Computed properties of LiAgPdO2 (Imm2)

The starting structure is that of Li2PdO2 (Immm), with half of the Li replaced by Ag in one ordered arrangement.

Method
VASP relaxed the cell in PBE, with PBE PAW potentials (Li_sv, O, Pd, Ag), a 520 eV cutoff, Gaussian smearing of 0.02 eV. That geometry also served for the hybrid HSE06@PBE (GPAW) and r2SCAN (VASP). A copy was also relaxed with the machine-learned potential SevenNet-0.

Computing times, on virtual CPUs of a shared server
Method | k-points | One run
PBE (VASP) | 9×9×9 | not given
r2SCAN (VASP) | 9×9×9 | not given
HSE06@PBE (GPAW) | 5×5×5 | 9.6 min on 2 CPUs
SevenNet-0 | n/a | under 1 s on 1 CPU
One run is the wall time to compute the 5-atom cell from scratch, at fixed geometry with those k-points, plus any analysis of its bands, orbitals and charges, which differs between methods.

A machine-learned potential finds that this structure, once disturbed, distorts and gains at least 11 meV per atom. The HSE06@PBE k-mesh misses a band edge, which was reached by a step of 0.41 eV along the PBE bands. In PBE, the conduction edge lies off the points of symmetry and was only roughly located, which at times puts the electron mass 10% or more off. In PBE, the valence edge lies off the points of symmetry and was only roughly located, which at times puts the hole mass 10% or more off.

Structure
The crystal is orthorhombic, Imm2 (No. 44), with a = 3.018 Å, b = 4.445 Å, c = 9.498 Å. Its sites are Li 2a (0, 0, 0.689); O 2b (1/2, 0, 0.129), 2b (0, 1/2, 0.331); Pd 2a (0, 0, 0.988); Ag 2a (0, 0, 0.362). Li has 4 O at 2.03 to 2.29 Å; Pd has 4 O at 2.02 to 2.12 Å.

Properties
Property | Method and value
Band gap (eV) | PBE gives 0.71, HSE06@PBE gives 2.14, r2SCAN gives 0.99
Formation energy (eV/atom) | PBE gives −0.753, SevenNet-0 gives −0.722
Volume per atom (Å³) | PBE gives 12.74, SevenNet-0 gives 12.76
Harmonic-mean electron mass (m_e) | PBE gives 0.777
Harmonic-mean hole mass (m_e) | PBE gives 0.79

In PBE the gap is indirect; the valence edge is mainly Ag d, O p and Pd d.

Stability
At 0 K, SevenNet-0 finds a vibration that is very soft or unstable.